Relaxed structures: LiO

Hydrostatic pressure was applied to LiO. The atoms and the lattice relaxed at each pressure.

LiO (C2/m), relaxed in PBEsol (VASP):
{"group": "C2/m", "cell": {"a": 5.642, "b": 3.493, "c": 3.889, "beta": 112.85}, "sites": [["Li", "4i", 0.2177, 0, 0.2503], ["O", "4i", 0.1145, 0, 0.6836]]}

LiO (C2/m), relaxed in LDA (Quantum ESPRESSO):
{"group": "C2/m", "cell": {"a": 5.536, "b": 3.421, "c": 3.814, "beta": 112.71}, "sites": [["Li", "4i", 0.2162, 0, 0.2481], ["O", "4i", 0.1153, 0, 0.6848]]}

LiO (C2/m), at 1.5 GPa, relaxed in PBEsol (VASP):
{"group": "C2/m", "cell": {"a": 5.594, "b": 3.473, "c": 3.867, "beta": 112.92}, "sites": [["Li", "4i", 0.2177, 0, 0.2496], ["O", "4i", 0.1151, 0, 0.6847]]}

LiO (C2/m), at 1.5 GPa, relaxed in r2SCAN (VASP):
{"group": "C2/m", "cell": {"a": 5.566, "b": 3.456, "c": 3.847, "beta": 112.35}, "sites": [["Li", "4i", 0.2187, 0, 0.2496], ["O", "4i", 0.1147, 0, 0.6861]]}

LiO (C2/m), at 3 GPa, relaxed in PBEsol (VASP):
{"group": "C2/m", "cell": {"a": 5.548, "b": 3.456, "c": 3.847, "beta": 112.98}, "sites": [["Li", "4i", 0.2179, 0, 0.2491], ["O", "4i", 0.1158, 0, 0.6857]]}

LiO (C2/m), at 3 GPa, relaxed in r2SCAN (VASP):
{"group": "C2/m", "cell": {"a": 5.526, "b": 3.438, "c": 3.828, "beta": 112.45}, "sites": [["Li", "4i", 0.2183, 0, 0.2488], ["O", "4i", 0.1153, 0, 0.6871]]}

LiO (C2/m), at 3 GPa, relaxed in SCAN+rVV10 (VASP):
{"group": "C2/m", "cell": {"a": 5.513, "b": 3.417, "c": 3.818, "beta": 112.43}, "sites": [["Li", "4i", 0.2165, 0, 0.246], ["O", "4i", 0.1158, 0, 0.688]]}

LiO (C2/m), at 6 GPa, relaxed in PBEsol (VASP):
{"group": "C2/m", "cell": {"a": 5.453, "b": 3.432, "c": 3.812, "beta": 113.08}, "sites": [["Li", "4i", 0.2188, 0, 0.2483], ["O", "4i", 0.1172, 0, 0.6874]]}

LiO (C2/m), at 6 GPa, relaxed in LDA (Quantum ESPRESSO):
{"group": "C2/m", "cell": {"a": 5.372, "b": 3.365, "c": 3.748, "beta": 112.87}, "sites": [["Li", "4i", 0.217, 0, 0.2464], ["O", "4i", 0.1177, 0, 0.6881]]}

LiO (C2/m), at 6 GPa, relaxed in r2SCAN (VASP):
{"group": "C2/m", "cell": {"a": 5.464, "b": 3.406, "c": 3.799, "beta": 112.59}, "sites": [["Li", "4i", 0.2178, 0, 0.2487], ["O", "4i", 0.1163, 0, 0.6886]]}
